Relaxed structures: Ta2Si

A uniaxial stress strained Ta2Si along [100]. Positive strain is tensile. The atoms and the rest of the lattice relaxed, so that the only stress is the imposed one.

Ta2Si (I4/mcm), relaxed in HSE06:
{"group": "I4/mcm", "cell": {"a": 6.173, "c": 5.039}, "sites": [["Si", "4a", 0, 0, 0.25], ["Ta", "8h", 0.1639, 0.3361, 0]]}

Ta2Si (I4/mcm), relaxed in HISS:
{"group": "I4/mcm", "cell": {"a": 6.16, "c": 5.014}, "sites": [["Si", "4a", 0, 0, 0.25], ["Ta", "8h", 0.1641, 0.3359, 0]]}

Ta2Si (I4/mcm), -1.6% uniaxial strain along [100], relaxed in r2SCAN:
{"group": "Ibam", "cell": {"a": 6.073, "b": 6.209, "c": 5.068}, "sites": [["Si", "4a", 0, 0, 0.25], ["Ta", "8j", 0.1618, 0.3349, 0.5]]}

Ta2Si (I4/mcm), -1.6% uniaxial strain along [100], relaxed in PBEsol:
{"group": "Ibam", "cell": {"a": 6.04, "b": 6.174, "c": 5.062}, "sites": [["Si", "4a", 0, 0, 0.25], ["Ta", "8j", 0.1613, 0.3355, 0.5]]}

Ta2Si (I4/mcm), -1.6% uniaxial strain along [100], relaxed in HSE06:
{"group": "Ibam", "cell": {"a": 6.074, "b": 6.2, "c": 5.072}, "sites": [["Si", "4a", 0, 0, 0.25], ["Ta", "8j", 0.1625, 0.3346, 0.5]]}

Ta2Si (I4/mcm), -1.6% uniaxial strain along [100], relaxed in HISS:
{"group": "Ibam", "cell": {"a": 6.061, "b": 6.191, "c": 5.042}, "sites": [["Si", "4a", 0, 0, 0.25], ["Ta", "8j", 0.1625, 0.3343, 0.5]]}

Ta2Si (I4/mcm), -0.8% uniaxial strain along [100], relaxed in r2SCAN:
{"group": "Ibam", "cell": {"a": 6.122, "b": 6.191, "c": 5.055}, "sites": [["Si", "4a", 0, 0, 0.25], ["Ta", "8j", 0.1626, 0.3357, 0.5]]}

Ta2Si (I4/mcm), -0.8% uniaxial strain along [100], relaxed in PBEsol:
{"group": "Ibam", "cell": {"a": 6.089, "b": 6.157, "c": 5.049}, "sites": [["Si", "4a", 0, 0, 0.25], ["Ta", "8j", 0.1622, 0.3362, 0.5]]}

Ta2Si (I4/mcm), -0.8% uniaxial strain along [100], relaxed in HSE06:
{"group": "Ibam", "cell": {"a": 6.123, "b": 6.186, "c": 5.056}, "sites": [["Si", "4a", 0, 0, 0.25], ["Ta", "8j", 0.1632, 0.3353, 0.5]]}

Ta2Si (I4/mcm), -0.8% uniaxial strain along [100], relaxed in HISS:
{"group": "Ibam", "cell": {"a": 6.11, "b": 6.174, "c": 5.029}, "sites": [["Si", "4a", 0, 0, 0.25], ["Ta", "8j", 0.1633, 0.3351, 0.5]]}

Ta2Si (I4/mcm), +0.8% uniaxial strain along [100], relaxed in r2SCAN:
{"group": "Ibam", "cell": {"a": 6.152, "b": 6.221, "c": 5.035}, "sites": [["Si", "4a", 0, 0, 0.25], ["Ta", "8j", 0.1627, 0.3356, 0]]}

Ta2Si (I4/mcm), +0.8% uniaxial strain along [100], relaxed in PBEsol:
{"group": "Ibam", "cell": {"a": 6.12, "b": 6.188, "c": 5.026}, "sites": [["Si", "4a", 0, 0, 0.25], ["Ta", "8j", 0.1621, 0.3362, 0]]}

Ta2Si (I4/mcm), +0.8% uniaxial strain along [100], relaxed in HSE06:
{"group": "Ibam", "cell": {"a": 6.156, "b": 6.222, "c": 5.026}, "sites": [["Si", "4a", 0, 0, 0.25], ["Ta", "8j", 0.163, 0.3353, 0]]}

Ta2Si (I4/mcm), +0.8% uniaxial strain along [100], relaxed in HISS:
{"group": "Ibam", "cell": {"a": 6.142, "b": 6.209, "c": 5.002}, "sites": [["Si", "4a", 0, 0, 0.25], ["Ta", "8j", 0.1633, 0.335, 0]]}

Ta2Si (I4/mcm), +1.6% uniaxial strain along [100], relaxed in r2SCAN:
{"group": "Ibam", "cell": {"a": 6.132, "b": 6.27, "c": 5.026}, "sites": [["Si", "4a", 0, 0, 0.25], ["Ta", "8j", 0.1619, 0.3348, 0]]}

Ta2Si (I4/mcm), +1.6% uniaxial strain along [100], relaxed in PBEsol:
{"group": "Ibam", "cell": {"a": 6.1, "b": 6.237, "c": 5.016}, "sites": [["Si", "4a", 0, 0, 0.25], ["Ta", "8j", 0.1613, 0.3353, 0]]}

Ta2Si (I4/mcm), +1.6% uniaxial strain along [100], relaxed in HSE06:
{"group": "Ibam", "cell": {"a": 6.137, "b": 6.271, "c": 5.015}, "sites": [["Si", "4a", 0, 0, 0.25], ["Ta", "8j", 0.1622, 0.3344, 0]]}

Ta2Si (I4/mcm), +1.6% uniaxial strain along [100], relaxed in HISS:
{"group": "Ibam", "cell": {"a": 6.123, "b": 6.258, "c": 4.992}, "sites": [["Si", "4a", 0, 0, 0.25], ["Ta", "8j", 0.1624, 0.3342, 0]]}

Ta2Si (I4/mcm), +1.6% uniaxial strain along [100], other dimensions held, relaxed in r2SCAN:
{"group": "Ibam", "cell": {"a": 6.172, "b": 6.27, "c": 5.044}, "sites": [["Si", "4a", 0, 0, 0.25], ["Ta", "8j", 0.1625, 0.3351, 0]]}

Ta2Si (I4/mcm), +1.6% uniaxial strain along [100], other dimensions held, relaxed in PBEsol:
{"group": "Ibam", "cell": {"a": 6.139, "b": 6.237, "c": 5.037}, "sites": [["Si", "4a", 0, 0, 0.25], ["Ta", "8j", 0.1619, 0.3356, 0]]}

Ta2Si (I4/mcm), +1.6% uniaxial strain along [100], other dimensions held, relaxed in HSE06:
{"group": "Ibam", "cell": {"a": 6.172, "b": 6.271, "c": 5.04}, "sites": [["Si", "4a", 0, 0, 0.25], ["Ta", "8j", 0.1628, 0.3347, 0]]}

Ta2Si (I4/mcm), +1.6% uniaxial strain along [100], other dimensions held, relaxed in HISS:
{"group": "Ibam", "cell": {"a": 6.16, "b": 6.258, "c": 5.014}, "sites": [["Si", "4a", 0, 0, 0.25], ["Ta", "8j", 0.163, 0.3345, 0]]}
